Relaxed structures: Hf3ZrBi2As2

In Hf3ZrBi2As2, one As atom in 8 (next to 6 Hf) was replaced by Si, P or Pb. All runs used one cell of 32 atoms, in which the atoms and the lattice relaxed.

Hf3ZrBi2As2 (P3m1), relaxed in HISS:
{"group": "P3m1", "cell": {"a": 3.922, "c": 13.357}, "sites": [["As", "1c", "2/3", "1/3", 0.1015], ["As", "1c", "2/3", "1/3", 0.6044], ["Bi", "1a", 0, 0, 0.3553], ["Bi", "1b", "1/3", "2/3", 0.8534], ["Hf", "1a", 0, 0, 0.7076], ["Hf", "1a", 0, 0, 0.9997], ["Hf", "1b", "1/3", "2/3", 0.5011], ["Zr", "1b", "1/3", "2/3", 0.207]]}

Si substituting for As (next to 6 Hf) in Hf3ZrBi2As2 (P3m1), 1 in 8, relaxed in r2SCAN:
{"group": "P3m1", "cell": {"a": 7.878, "c": 13.434}, "sites": [["As", "1a", 0, 0, 0.8995], ["As", "3d", 0.0001, 0.5, 0.3953], ["As", "3d", 0.5, 0.0001, 0.8991], ["Bi", "1b", "1/3", "2/3", 0.1492], ["Bi", "1c", "2/3", "1/3", 0.6421], ["Bi", "3d", 0.167, 0.3339, 0.6447], ["Bi", "3d", 0.3339, 0.167, 0.1461], ["Hf", "1b", "1/3", "2/3", 0.499], ["Hf", "1c", "2/3", "1/3", 0.0002], ["Hf", "1c", "2/3", "1/3", 0.2919], ["Hf", "3d", 0.1619, 0.3237, 0.2932], ["Hf", "3d", 0.1676, 0.3352, 0.0013], ["Hf", "3d", 0.3246, 0.1623, 0.4977], ["Si", "1a", 0, 0, 0.3957], ["Zr", "1b", "1/3", "2/3", 0.7934], ["Zr", "3d", 0.3346, 0.1673, 0.7923]]}

Si substituting for As (next to 6 Hf) in Hf3ZrBi2As2 (P3m1), 1 in 8, relaxed in PBEsol:
{"group": "P3m1", "cell": {"a": 7.784, "c": 13.4}, "sites": [["As", "1a", 0, 0, 0.899], ["As", "3d", 0.0001, 0.5001, 0.3954], ["As", "3d", 0.5, 0.0001, 0.8986], ["Bi", "1b", "1/3", "2/3", 0.1487], ["Bi", "1c", "2/3", "1/3", 0.6429], ["Bi", "3d", 0.1669, 0.3338, 0.645], ["Bi", "3d", 0.3338, 0.1669, 0.1461], ["Hf", "1b", "1/3", "2/3", 0.4988], ["Hf", "1c", "2/3", "1/3", 0.2923], ["Hf", "1c", "2/3", "1/3", 0.9999], ["Hf", "3d", 0.1629, 0.3258, 0.2931], ["Hf", "3d", 0.1673, 0.3347, 0.0008], ["Hf", "3d", 0.3268, 0.1634, 0.498], ["Si", "1a", 0, 0, 0.3959], ["Zr", "1b", "1/3", "2/3", 0.7935], ["Zr", "3d", 0.334, 0.167, 0.7928]]}

Si substituting for As (next to 6 Hf) in Hf3ZrBi2As2 (P3m1), 1 in 8, relaxed in HSE06:
{"group": "P3m1", "cell": {"a": 7.846, "c": 13.439}, "sites": [["As", "1a", 0, 0, 0.8985], ["As", "3d", 0.0001, 0.5, 0.3955], ["As", "3d", 0.5, 0, 0.8982], ["Bi", "1b", "1/3", "2/3", 0.1486], ["Bi", "1c", "2/3", "1/3", 0.6432], ["Bi", "3d", 0.167, 0.3339, 0.6456], ["Bi", "3d", 0.334, 0.167, 0.1458], ["Hf", "1b", "1/3", "2/3", 0.4997], ["Hf", "1c", "2/3", "1/3", 0.2917], ["Hf", "1c", "2/3", "1/3", 0.9998], ["Hf", "3d", 0.1624, 0.3248, 0.2927], ["Hf", "3d", 0.1675, 0.3349, 0.0009], ["Hf", "3d", 0.3257, 0.1629, 0.4987], ["Si", "1a", 0, 0, 0.3959], ["Zr", "1b", "1/3", "2/3", 0.7934], ["Zr", "3d", 0.3344, 0.1672, 0.7925]]}

P substituting for As (next to 6 Hf) in Hf3ZrBi2As2 (P3m1), 1 in 8, relaxed in r2SCAN:
{"group": "P3m1", "cell": {"a": 7.869, "c": 13.396}, "sites": [["As", "1a", 0, 0, 0.8997], ["As", "3d", 0.0001, 0.5, 0.3953], ["As", "3d", 0.5001, 0.0001, 0.899], ["Bi", "1b", "1/3", "2/3", 0.1514], ["Bi", "1c", "2/3", "1/3", 0.6399], ["Bi", "3d", 0.1668, 0.3337, 0.6442], ["Bi", "3d", 0.3336, 0.1668, 0.1465], ["Hf", "1b", "1/3", "2/3", 0.4981], ["Hf", "1c", "2/3", "1/3", 0.0004], ["Hf", "1c", "2/3", "1/3", 0.2928], ["Hf", "3d", 0.1585, 0.317, 0.2954], ["Hf", "3d", 0.1685, 0.3371, 0.0015], ["Hf", "3d", 0.3177, 0.1589, 0.4955], ["P", "1a", 0, 0, 0.3956], ["Zr", "1b", "1/3", "2/3", 0.7931], ["Zr", "3d", 0.3362, 0.1681, 0.7922]]}

P substituting for As (next to 6 Hf) in Hf3ZrBi2As2 (P3m1), 1 in 8, relaxed in PBEsol:
{"group": "P3m1", "cell": {"a": 7.776, "c": 13.358}, "sites": [["As", "1a", 0, 0, 0.8991], ["As", "3d", 0.0001, 0.5, 0.3954], ["As", "3d", 0.5001, 0.0001, 0.8985], ["Bi", "1b", "1/3", "2/3", 0.1513], ["Bi", "1c", "2/3", "1/3", 0.6403], ["Bi", "3d", 0.1668, 0.3337, 0.6446], ["Bi", "3d", 0.3336, 0.1668, 0.1465], ["Hf", "1b", "1/3", "2/3", 0.4981], ["Hf", "1c", "2/3", "1/3", 0.0003], ["Hf", "1c", "2/3", "1/3", 0.293], ["Hf", "3d", 0.1592, 0.3184, 0.2954], ["Hf", "3d", 0.1683, 0.3365, 0.001], ["Hf", "3d", 0.3191, 0.1595, 0.4956], ["P", "1a", 0, 0, 0.3957], ["Zr", "1b", "1/3", "2/3", 0.7932], ["Zr", "3d", 0.3356, 0.1678, 0.7925]]}

P substituting for As (next to 6 Hf) in Hf3ZrBi2As2 (P3m1), 1 in 8, relaxed in HSE06:
{"group": "P3m1", "cell": {"a": 7.837, "c": 13.395}, "sites": [["As", "1a", 0, 0, 0.8986], ["As", "3d", 0, 0.5, 0.3955], ["As", "3d", 0.5, 0.0001, 0.8982], ["Bi", "1b", "1/3", "2/3", 0.151], ["Bi", "1c", "2/3", "1/3", 0.6408], ["Bi", "3d", 0.1669, 0.3337, 0.6451], ["Bi", "3d", 0.3336, 0.1668, 0.1463], ["Hf", "1b", "1/3", "2/3", 0.4988], ["Hf", "1c", "2/3", "1/3", 0.0001], ["Hf", "1c", "2/3", "1/3", 0.2925], ["Hf", "3d", 0.1588, 0.3175, 0.2952], ["Hf", "3d", 0.1684, 0.3368, 0.0011], ["Hf", "3d", 0.3181, 0.159, 0.4962], ["P", "1a", 0, 0, 0.3958], ["Zr", "1b", "1/3", "2/3", 0.7932], ["Zr", "3d", 0.3362, 0.1681, 0.7922]]}

Pb substituting for As (next to 6 Hf) in Hf3ZrBi2As2 (P3m1), 1 in 8, relaxed in r2SCAN:
{"group": "P3m1", "cell": {"a": 7.957, "c": 13.434}, "sites": [["As", "1a", 0, 0, 0.8988], ["As", "3d", 0.0001, 0.5, 0.8994], ["As", "3d", 0.5, 0.0001, 0.3955], ["Bi", "1b", "1/3", "2/3", 0.1368], ["Bi", "1c", "2/3", "1/3", 0.6535], ["Bi", "3d", 0.1667, 0.3334, 0.6443], ["Bi", "3d", 0.3333, 0.1667, 0.1468], ["Hf", "1b", "1/3", "2/3", 0.4997], ["Hf", "1c", "2/3", "1/3", 0.0002], ["Hf", "1c", "2/3", "1/3", 0.2912], ["Hf", "3d", 0.1637, 0.3273, 0.9993], ["Hf", "3d", 0.179, 0.3581, 0.2866], ["Hf", "3d", 0.3571, 0.1785, 0.5043], ["Pb", "1a", 0, 0, 0.395], ["Zr", "1b", "1/3", "2/3", 0.7936], ["Zr", "3d", 0.3281, 0.164, 0.7942]]}

Pb substituting for As (next to 6 Hf) in Hf3ZrBi2As2 (P3m1), 1 in 8, relaxed in PBEsol:
{"group": "P3m1", "cell": {"a": 7.866, "c": 13.387}, "sites": [["As", "1a", 0, 0, 0.8979], ["As", "3d", 0.0002, 0.5001, 0.899], ["As", "3d", 0.5001, 0.0001, 0.3957], ["Bi", "1b", "1/3", "2/3", 0.1361], ["Bi", "1c", "2/3", "1/3", 0.6542], ["Bi", "3d", 0.1665, 0.3329, 0.6447], ["Bi", "3d", 0.3328, 0.1664, 0.1468], ["Hf", "1b", "1/3", "2/3", 0.4997], ["Hf", "1c", "2/3", "1/3", 0.2914], ["Hf", "1c", "2/3", "1/3", 0.9998], ["Hf", "3d", 0.1636, 0.3272, 0.9989], ["Hf", "3d", 0.1795, 0.359, 0.2866], ["Hf", "3d", 0.3576, 0.1788, 0.5044], ["Pb", "1a", 0, 0, 0.3949], ["Zr", "1b", "1/3", "2/3", 0.7939], ["Zr", "3d", 0.3288, 0.1644, 0.7945]]}

Pb substituting for As (next to 6 Hf) in Hf3ZrBi2As2 (P3m1), 1 in 8, relaxed in HISS:
{"group": "P3m1", "cell": {"a": 7.909, "c": 13.392}, "sites": [["As", "1a", 0, 0, 0.898], ["As", "3d", 0.0001, 0.5, 0.8987], ["As", "3d", 0.5001, 0.0001, 0.3958], ["Bi", "1b", "1/3", "2/3", 0.1368], ["Bi", "1c", "2/3", "1/3", 0.6538], ["Bi", "3d", 0.1668, 0.3336, 0.6451], ["Bi", "3d", 0.3335, 0.1668, 0.1464], ["Hf", "1b", "1/3", "2/3", 0.5004], ["Hf", "1c", "2/3", "1/3", 0.291], ["Hf", "1c", "2/3", "1/3", 0.9999], ["Hf", "3d", 0.1636, 0.3272, 0.9991], ["Hf", "3d", 0.1785, 0.3569, 0.2862], ["Hf", "3d", 0.3557, 0.1778, 0.5051], ["Pb", "1a", 0, 0, 0.3951], ["Zr", "1b", "1/3", "2/3", 0.7936], ["Zr", "3d", 0.328, 0.164, 0.7941]]}

Pb substituting for As (next to 6 Hf) in Hf3ZrBi2As2 (P3m1), 1 in 8, relaxed in HSE06:
{"group": "P3m1", "cell": {"a": 7.923, "c": 13.44}, "sites": [["As", "1a", 0, 0, 0.8978], ["As", "3d", 0.0001, 0.5, 0.8985], ["As", "3d", 0.5, 0.0001, 0.3958], ["Bi", "1b", "1/3", "2/3", 0.1367], ["Bi", "1c", "2/3", "1/3", 0.6542], ["Bi", "3d", 0.1667, 0.3334, 0.6452], ["Bi", "3d", 0.3333, 0.1667, 0.1464], ["Hf", "1b", "1/3", "2/3", 0.5004], ["Hf", "1c", "2/3", "1/3", 0.2909], ["Hf", "1c", "2/3", "1/3", 0.9997], ["Hf", "3d", 0.1637, 0.3273, 0.9989], ["Hf", "3d", 0.1786, 0.3573, 0.2863], ["Hf", "3d", 0.3563, 0.1782, 0.5051], ["Pb", "1a", 0, 0, 0.3952], ["Zr", "1b", "1/3", "2/3", 0.7938], ["Zr", "3d", 0.3282, 0.1641, 0.7943]]}
